Relaxed structures: Cd2ZnS2Se

Films of Cd2ZnS2Se with (010) faces were cut to different thicknesses. Each has the bulk's composition, and bare surfaces. Indices refer to the conventional cell of the ordered crystal (Imm2). On the tetragonal axes of the simpler crystal in which S and Se aren't told apart, (010) is of the type {100}. The in-plane lattice was held at the bulk's, and all atoms relaxed.

The (010) surface of Cd2ZnS2Se (Imm2), 4.1 Å film, relaxed in PBE (VASP):
12
Lattice="4.1115 0 0 0 17.7279 0 0 0 15.073" pbc="T T F"
Se 0 3.753 5.165
Zn 0 5.987 6.037
S 0 10.779 6.273
Cd 2.056 9.388 6.422
Cd 2.056 3.055 6.606
S 2.056 6.926 6.577
Cd 0 11.919 8.467
S 0 15.79 8.496
Cd 0 0.524 8.651
S 2.056 1.915 8.8
Zn 2.056 14.851 9.036
Se 2.056 12.617 9.908

The (010) surface of Cd2ZnS2Se (Imm2), 6.2 Å film, relaxed in PBE (VASP):
18
Lattice="4.1115 0 0 0 17.7279 0 0 0 17.1459" pbc="T T F"
Se 0 4.639 6.346
S 0 10.254 6.357
S 0 16.07 6.39
Cd 2.056 3.181 6.895
Cd 2.056 8.968 6.865
Zn 2.056 15.085 6.893
S 2.056 1.284 8.573
Zn 0 5.775 8.573
S 2.056 7.085 8.573
Cd 0 11.567 8.573
Se 2.056 13.3 8.573
Cd 0 17.439 8.573
Cd 2.056 3.181 10.251
Cd 2.056 8.968 10.281
Zn 2.056 15.085 10.253
Se 0 4.639 10.8
S 0 10.254 10.789
S 0 16.07 10.756

The (010) surface of Cd2ZnS2Se (Imm2), 8.3 Å film, relaxed in PBE (VASP):
24
Lattice="4.1115 0 0 0 17.7279 0 0 0 19.2189" pbc="T T F"
Se 0 4.628 6.332
S 0 10.218 6.255
S 0 16.058 6.37
Cd 2.056 9.006 6.949
Zn 2.056 15.121 6.966
Cd 2.056 3.26 7.112
Cd 0 11.684 8.305
Zn 0 5.888 8.431
Cd 0 17.538 8.435
S 2.056 7.148 8.634
Se 2.056 13.353 8.645
S 2.056 1.331 8.704
S 0 10.195 10.515
Se 0 4.489 10.574
S 0 16.012 10.584
Cd 2.056 8.674 10.784
Zn 2.056 14.752 10.788
Cd 2.056 2.82 10.913
Cd 0 12.124 12.106
Cd 0 0.142 12.27
Zn 0 6.257 12.253
S 2.056 7.194 12.849
Se 2.056 13.491 12.887
S 2.056 1.354 12.964
